Relaxed structures: TaNbC2

In TaNbC2, every Nb atom was replaced by Ti, Zr or Hf. Each began in the structure of TaNbC2, and the atoms and the lattice relaxed within its symmetry.

TaNbC2 (P4/mmm), relaxed in PBE (Quantum ESPRESSO):
{"group": "P4/mmm", "cell": {"a": 3.168, "c": 4.473}, "sites": [["C", "1b", 0, 0, 0.5], ["C", "1c", 0.5, 0.5, 0], ["Nb", "1a", 0, 0, 0], ["Ta", "1d", 0.5, 0.5, 0.5]]}

TaTiC2 (P4/mmm), relaxed in LDA (GPAW):
{"group": "P4/mmm", "cell": {"a": 3.076, "c": 4.335}, "sites": [["C", "1b", 0, 0, 0.5], ["C", "1c", 0.5, 0.5, 0], ["Ta", "1d", 0.5, 0.5, 0.5], ["Ti", "1a", 0, 0, 0]]}

TaZrC2 (P4/mmm), relaxed in PBE (Quantum ESPRESSO):
{"group": "P4/mmm", "cell": {"a": 3.245, "c": 4.562}, "sites": [["C", "1b", 0, 0, 0.5], ["C", "1c", 0.5, 0.5, 0], ["Ta", "1d", 0.5, 0.5, 0.5], ["Zr", "1a", 0, 0, 0]]}

TaZrC2 (P4/mmm), relaxed in LDA (GPAW):
{"group": "P4/mmm", "cell": {"a": 3.194, "c": 4.499}, "sites": [["C", "1b", 0, 0, 0.5], ["C", "1c", 0.5, 0.5, 0], ["Ta", "1d", 0.5, 0.5, 0.5], ["Zr", "1a", 0, 0, 0]]}

TaHfC2 (P4/mmm), relaxed in PBE (Quantum ESPRESSO):
{"group": "P4/mmm", "cell": {"a": 3.226, "c": 4.541}, "sites": [["C", "1b", 0, 0, 0.5], ["C", "1c", 0.5, 0.5, 0], ["Hf", "1a", 0, 0, 0], ["Ta", "1d", 0.5, 0.5, 0.5]]}

TaHfC2 (P4/mmm), relaxed in LDA (GPAW):
{"group": "P4/mmm", "cell": {"a": 3.177, "c": 4.478}, "sites": [["C", "1b", 0, 0, 0.5], ["C", "1c", 0.5, 0.5, 0], ["Hf", "1a", 0, 0, 0], ["Ta", "1d", 0.5, 0.5, 0.5]]}

TaZrC2 (P4/mmm), held on the lattice of TaNbC2, relaxed in PBE (Quantum ESPRESSO):
{"group": "P4/mmm", "cell": {"a": 3.168, "c": 4.473}, "sites": [["C", "1b", 0, 0, 0.5], ["C", "1c", 0.5, 0.5, 0], ["Ta", "1d", 0.5, 0.5, 0.5], ["Zr", "1a", 0, 0, 0]]}

TaZrC2 (P4/mmm), held on the lattice of TaNbC2, relaxed in LDA (GPAW):
{"group": "P4/mmm", "cell": {"a": 3.122, "c": 4.411}, "sites": [["C", "1b", 0, 0, 0.5], ["C", "1c", 0.5, 0.5, 0], ["Ta", "1d", 0.5, 0.5, 0.5], ["Zr", "1a", 0, 0, 0]]}
